Relaxed structures: WCo2Ni

Films of WCo2Ni with (100) faces were cut to different thicknesses. Each has the bulk's composition, and bare surfaces. Indices refer to the conventional cell of the ordered crystal (I4/mmm). On the tetragonal axes of the simpler crystal in which Ni and W aren't told apart, (100) is of the type {110}. The in-plane lattice was held at the bulk's, and all atoms relaxed.

The (100) surface of WCo2Ni (I4/mmm), 3.6 Å film, relaxed in r2SCAN:
8
Lattice="6.9923 0 0 0 3.6133 0 0 0 14.8005" pbc="T T F"
Ni 0 1.807 6.426
Co 1.879 0 6.543
Co 5.113 0 6.543
W 3.496 1.807 6.746
W 0 0 8.054
Co 1.617 1.807 8.258
Co 5.375 1.807 8.258
Ni 3.496 0 8.374

The (100) surface of WCo2Ni (I4/mmm), 3.6 Å film, relaxed in PBEsol:
8
Lattice="6.9878 0 0 0 3.6008 0 0 0 14.8005" pbc="T T F"
Co 1.856 0 6.548
Co 5.132 0 6.548
Ni 0 1.8 6.451
W 3.494 1.8 6.727
W 0 0 8.074
Ni 3.494 0 8.349
Co 1.638 1.8 8.252
Co 5.35 1.8 8.252

The (100) surface of WCo2Ni (I4/mmm), 3.6 Å film, relaxed in r2SCAN+rVV10:
8
Lattice="6.9734 0 0 0 3.6032 0 0 0 14.8005" pbc="T T F"
Ni 0 1.802 6.436
Co 1.863 0 6.541
Co 5.111 0 6.541
W 3.487 1.802 6.734
W 0 0 8.067
Co 1.624 1.802 8.26
Co 5.35 1.802 8.26
Ni 3.487 0 8.364

The (100) surface of WCo2Ni (I4/mmm), 5.4 Å film, relaxed in r2SCAN:
12
Lattice="6.9923 0 0 0 3.6133 0 0 0 16.601" pbc="T T F"
Ni 0 1.807 6.55
W 3.496 1.807 6.522
Co 1.812 0 6.594
Co 5.18 0 6.594
W 0 0 8.3
Ni 3.496 0 8.3
Co 1.84 1.807 8.3
Co 5.152 1.807 8.3
Co 1.812 0 10.007
Co 5.18 0 10.007
Ni 0 1.807 10.051
W 3.496 1.807 10.078

The (100) surface of WCo2Ni (I4/mmm), 5.4 Å film, relaxed in PBEsol:
12
Lattice="6.9878 0 0 0 3.6008 0 0 0 16.601" pbc="T T F"
W 3.494 1.8 6.527
Co 1.805 0 6.597
Co 5.183 0 6.597
Ni 0 1.8 6.553
W 0 0 8.3
Ni 3.494 0 8.3
Co 1.839 1.8 8.3
Co 5.149 1.8 8.3
Co 1.805 0 10.004
Co 5.183 0 10.004
Ni 0 1.8 10.048
W 3.494 1.8 10.074

The (100) surface of WCo2Ni (I4/mmm), 5.4 Å film, relaxed in r2SCAN+rVV10:
12
Lattice="6.9734 0 0 0 3.6032 0 0 0 16.601" pbc="T T F"
Ni 0 1.802 6.548
W 3.487 1.802 6.521
Co 1.805 0 6.595
Co 5.169 0 6.595
W 0 0 8.3
Ni 3.487 0 8.3
Co 1.834 1.802 8.3
Co 5.139 1.802 8.3
Co 1.805 0 10.006
Co 5.169 0 10.006
Ni 0 1.802 10.053
W 3.487 1.802 10.08

The (100) surface of WCo2Ni (I4/mmm), 7.2 Å film, relaxed in r2SCAN:
16
Lattice="6.9923 0 0 0 3.6133 0 0 0 18.4014" pbc="T T F"
Ni 0 1.807 6.504
Co 1.847 0 6.573
Co 5.146 0 6.573
W 3.496 1.807 6.592
W 0 0 8.22
Ni 3.496 0 8.332
Co 1.787 1.807 8.311
Co 5.205 1.807 8.311
Co 1.709 0 10.091
Co 5.283 0 10.091
Ni 0 1.807 10.069
W 3.496 1.807 10.181
W 0 0 11.81
Co 1.65 1.807 11.828
Co 5.343 1.807 11.828
Ni 3.496 0 11.898

The (100) surface of WCo2Ni (I4/mmm), 7.2 Å film, relaxed in PBEsol:
16
Lattice="6.9878 0 0 0 3.6008 0 0 0 18.4014" pbc="T T F"
Ni 0 1.8 6.513
Co 1.839 0 6.585
Co 5.149 0 6.585
W 3.494 1.8 6.59
W 0 0 8.225
Ni 3.494 0 8.33
Co 1.789 1.8 8.313
Co 5.198 1.8 8.313
Co 1.705 0 10.088
Co 5.283 0 10.088
Ni 0 1.8 10.072
W 3.494 1.8 10.177
W 0 0 11.812
Co 1.655 1.8 11.817
Co 5.333 1.8 11.817
Ni 3.494 0 11.888

The (100) surface of WCo2Ni (I4/mmm), 7.2 Å film, relaxed in r2SCAN+rVV10:
16
Lattice="6.9734 0 0 0 3.6032 0 0 0 18.4014" pbc="T T F"
Ni 0 1.802 6.505
Co 1.836 0 6.577
Co 5.137 0 6.577
W 3.487 1.802 6.589
W 0 0 8.224
Ni 3.487 0 8.332
Co 1.783 1.802 8.313
Co 5.191 1.802 8.313
Co 1.704 0 10.089
Co 5.269 0 10.089
Ni 0 1.802 10.07
W 3.487 1.802 10.177
W 0 0 11.812
Co 1.65 1.802 11.824
Co 5.323 1.802 11.824
Ni 3.487 0 11.896

The (100) surface of WCo2Ni (I4/mmm), 9.0 Å film, relaxed in r2SCAN:
20
Lattice="6.9923 0 0 0 3.6133 0 0 0 20.2019" pbc="T T F"
Ni 0 1.807 6.514
Co 1.831 0 6.566
Co 5.161 0 6.566
W 3.496 1.807 6.574
W 0 0 8.262
Ni 3.496 0 8.304
Co 1.779 1.807 8.298
Co 5.214 1.807 8.298
Co 1.73 0 10.101
Co 5.262 0 10.101
Ni 0 1.807 10.101
W 3.496 1.807 10.101
W 0 0 11.94
Ni 3.496 0 11.898
Co 1.779 1.807 11.904
Co 5.214 1.807 11.904
Co 1.831 0 13.636
Co 5.161 0 13.636
W 3.496 1.807 13.628
Ni 0 1.807 13.688

The (100) surface of WCo2Ni (I4/mmm), 9.0 Å film, relaxed in PBEsol:
20
Lattice="6.9878 0 0 0 3.6008 0 0 0 20.2019" pbc="T T F"
Ni 0 1.8 6.527
Co 1.824 0 6.58
Co 5.163 0 6.58
W 3.494 1.8 6.576
W 0 0 8.268
Ni 3.494 0 8.307
Co 1.78 1.8 8.305
Co 5.207 1.8 8.305
Co 1.728 0 10.101
Co 5.26 0 10.101
Ni 0 1.8 10.101
W 3.494 1.8 10.101
W 0 0 11.934
Ni 3.494 0 11.895
Co 1.78 1.8 11.897
Co 5.207 1.8 11.897
Co 1.824 0 13.622
Co 5.163 0 13.622
W 3.494 1.8 13.626
Ni 0 1.8 13.675

The (100) surface of WCo2Ni (I4/mmm), 9.0 Å film, relaxed in r2SCAN+rVV10:
20
Lattice="6.9734 0 0 0 3.6032 0 0 0 20.2019" pbc="T T F"
Ni 0 1.802 6.517
Co 1.822 0 6.573
Co 5.151 0 6.573
W 3.487 1.802 6.574
W 0 0 8.267
Ni 3.487 0 8.307
Co 1.774 1.802 8.303
Co 5.199 1.802 8.303
Co 1.726 0 10.101
Co 5.248 0 10.101
Ni 0 1.802 10.101
W 3.487 1.802 10.101
W 0 0 11.935
Ni 3.487 0 11.895
Co 1.774 1.802 11.899
Co 5.199 1.802 11.899
Co 1.822 0 13.629
Co 5.151 0 13.629
W 3.487 1.802 13.628
Ni 0 1.802 13.685
